Orthorhombic Hf4Au4BiSb3 from first principles

Hf4Au4BiSb3 was derived from HfNiBi (Pmma) by replacing 75% of the Bi by Sb in an ordered pattern, then replacing Ni by Au.

Method
The geometry is from r2SCAN+D3(BJ) (our DFT code, 500 eV cutoff) under symmetry constraints. Values from the hybrid HSE06+D3(BJ) (our DFT code) and rVV10 (our DFT code) follow a separate relaxation.

Computing times, on virtual CPUs of a shared AMD EPYC server
Method | k-points | One run
r2SCAN+D3(BJ) (our DFT code) | 7×7×7 | 3.3 min on 2 CPUs
r2SCAN+D3(BJ) (VASP) | 7×7×7 | not given
rVV10 (our DFT code) | 7×7×7 | 3 min on 2 CPUs
OFR2 (VASP) | 7×7×7 | not given
r2SCAN+rVV10 (our DFT code) | 7×7×7 | 3.5 min on 2 CPUs
HSE06+D3(BJ) (our DFT code) | 7×7×7 | 3.7 min on 16 CPUs
One run is the wall time to compute the 12-atom cell from scratch, at fixed geometry with those k-points, plus any analysis of its bands, orbitals and charges, which differs between methods.

A machine-learned potential finds that this structure, once disturbed, distorts and gains at least 40 meV per atom. HSE06+D3(BJ) (our DFT code): In tests on layered crystals, this functional made a layer's own lattice about 1% too small, and put the layers about 3% too close. HSE06+D3(BJ) tends to make a metal's bands too wide and its moments too large, so a GGA is often nearer to measurement. The density of states is a broadened average over interpolated bands, and can be 20% or more from the value at the Fermi level itself.

Properties
Property | Method and value
Formation energy (eV/atom) | r2SCAN+D3(BJ) gives −0.346, HSE06+D3(BJ) gives −0.348, rVV10 gives −0.251
Volume per atom (Å³) | r2SCAN+D3(BJ) gives 23.41, HSE06+D3(BJ) gives 22.13, rVV10 gives 24.60
Density of states within 0.4 eV of E_F (states/eV per atom) | r2SCAN+D3(BJ) gives 0.45, HSE06+D3(BJ) gives 0.35, rVV10 gives 0.56

It has no band gap in r2SCAN+D3(BJ). It has none in HSE06+D3(BJ) either.

Structure
data_Hf4Au4BiSb3
_symmetry_space_group_name_H-M 'Fmm2'
_symmetry_Int_Tables_number 42
_cell_length_a 6.126
_cell_length_b 8.96
_cell_length_c 20.47
_cell_angle_alpha 90
_cell_angle_beta 90
_cell_angle_gamma 90
loop_
_atom_site_label
_atom_site_fract_x
_atom_site_fract_y
_atom_site_fract_z
Au1 0 0.2474 0.4108
Au2 0 0 0.3373
Au3 0 0 0.842
Hf1 0.25 0.25 0.2831
Hf2 0.2508 0 0.4695
Sb1 0 0.2506 0.0452
Bi1 0 0 0.1955
Sb2 0 0 0.7081